Relaxed structures: PbTiO3

In PbTiO3, every Ti atom was replaced by Zr, Sn or Hf. Each began in the structure of PbTiO3, and the atoms and the lattice relaxed within its symmetry.

PbTiO3 (Pm-3m), unstable to distortion according to a learned potential, relaxed in optB88-vdW (VASP):
{"group": "Pm-3m", "cell": {"a": 3.949}, "sites": [["O", "3c", 0, 0.5, 0.5], ["Pb", "1a", 0, 0, 0], ["Ti", "1b", 0.5, 0.5, 0.5]]}

PbTiO3 (Pm-3m), unstable to distortion according to a learned potential, relaxed in r2SCAN+rVV10 (VASP):
{"group": "Pm-3m", "cell": {"a": 3.93}, "sites": [["O", "3c", 0, 0.5, 0.5], ["Pb", "1a", 0, 0, 0], ["Ti", "1b", 0.5, 0.5, 0.5]]}

PbZrO3 (Pm-3m), unstable to distortion according to a learned potential, relaxed in r2SCAN (VASP):
{"group": "Pm-3m", "cell": {"a": 4.161}, "sites": [["O", "3c", 0, 0.5, 0.5], ["Pb", "1a", 0, 0, 0], ["Zr", "1b", 0.5, 0.5, 0.5]]}

PbZrO3 (Pm-3m), unstable to distortion according to a learned potential, relaxed in r2SCAN+rVV10 (VASP):
{"group": "Pm-3m", "cell": {"a": 4.152}, "sites": [["O", "3c", 0, 0.5, 0.5], ["Pb", "1a", 0, 0, 0], ["Zr", "1b", 0.5, 0.5, 0.5]]}

PbSnO3 (Pm-3m), unstable to distortion according to a learned potential, relaxed in r2SCAN+rVV10 (VASP):
{"group": "Pm-3m", "cell": {"a": 4.07}, "sites": [["O", "3c", 0, 0.5, 0.5], ["Pb", "1a", 0, 0, 0], ["Sn", "1b", 0.5, 0.5, 0.5]]}

PbHfO3 (Pm-3m), unstable to distortion according to a learned potential, relaxed in r2SCAN (VASP):
{"group": "Pm-3m", "cell": {"a": 4.119}, "sites": [["Hf", "1b", 0.5, 0.5, 0.5], ["O", "3c", 0, 0.5, 0.5], ["Pb", "1a", 0, 0, 0]]}

PbHfO3 (Pm-3m), unstable to distortion according to a learned potential, relaxed in optB88-vdW (VASP):
{"group": "Pm-3m", "cell": {"a": 4.135}, "sites": [["Hf", "1b", 0.5, 0.5, 0.5], ["O", "3c", 0, 0.5, 0.5], ["Pb", "1a", 0, 0, 0]]}

PbHfO3 (Pm-3m), unstable to distortion according to a learned potential, relaxed in r2SCAN+rVV10 (VASP):
{"group": "Pm-3m", "cell": {"a": 4.109}, "sites": [["Hf", "1b", 0.5, 0.5, 0.5], ["O", "3c", 0, 0.5, 0.5], ["Pb", "1a", 0, 0, 0]]}

PbSnO3 (Pm-3m), held on the lattice of PbTiO3, relaxed in r2SCAN (VASP):
{"group": "Pm-3m", "cell": {"a": 3.94}, "sites": [["O", "3c", 0, 0.5, 0.5], ["Pb", "1a", 0, 0, 0], ["Sn", "1b", 0.5, 0.5, 0.5]]}

PbSnO3 (Pm-3m), held on the lattice of PbTiO3, relaxed in r2SCAN+rVV10 (VASP):
{"group": "Pm-3m", "cell": {"a": 3.93}, "sites": [["O", "3c", 0, 0.5, 0.5], ["Pb", "1a", 0, 0, 0], ["Sn", "1b", 0.5, 0.5, 0.5]]}
